RhPt4 (I4/m)

The starting structure is a calculated one from the Alexandria database (agm003195095).

We optimised the atoms and lattice with plane-wave r2SCAN in VASP, keeping the symmetry. For comparison we relaxed it with PBEsol (VASP) and the machine-learned potential SevenNet-l3i5.

Computing times, on virtual CPUs of a shared AMD EPYC server
Method | k-points | One run
r2SCAN (VASP) | 12×12×12 | not given
r2SCAN (GPAW) | 12×12×12 | 4.9 min on 8 CPUs
PBEsol (VASP) | 12×12×12 | not given
SevenNet-l3i5 | n/a | under 1 s on 1 CPU
One run is the wall time to compute the 5-atom cell from scratch, at fixed geometry with those k-points, plus any analysis of its bands, orbitals and charges, which differs between methods.

The density of states is a broadened average over interpolated bands, and can be 20% or more from the value at the Fermi level itself.

The crystal is tetragonal (I4/m). Its primitive cell in extended XYZ format, in Å:
5
Lattice="-3.0976 3.0976 1.9571 3.0976 -3.0976 1.9571 3.0976 3.0976 -1.9571" pbc="T T T"
Rh 0 0 0
Pt 2.475 1.249 0
Pt 0.623 1.848 1.957
Pt 1.249 3.72 0
Pt 1.848 -0.623 1.957

At 0 K, PBEsol finds no imaginary vibration at the zone centre.

Property | r2SCAN | PBEsol | SevenNet-l3i5
Formation energy (eV/atom) | −0.011 | −0.010 | −0.024
Volume per atom (Å³) | 15.02 | 14.71 | 15.41
Bulk modulus (GPa) | n/a | 291 | 238
Density of states at E_F (states/eV per atom) | 1.80 | 1.84 | n/a
Shear modulus (GPa) | n/a | 91 | 63
Debye temperature from elasticity (K) | n/a | 291 | 246
Highest phonon at Γ (cm⁻¹) | n/a | 192 | 145

It has no band gap in r2SCAN, and the states at the Fermi level are mainly Pt d and Rh d.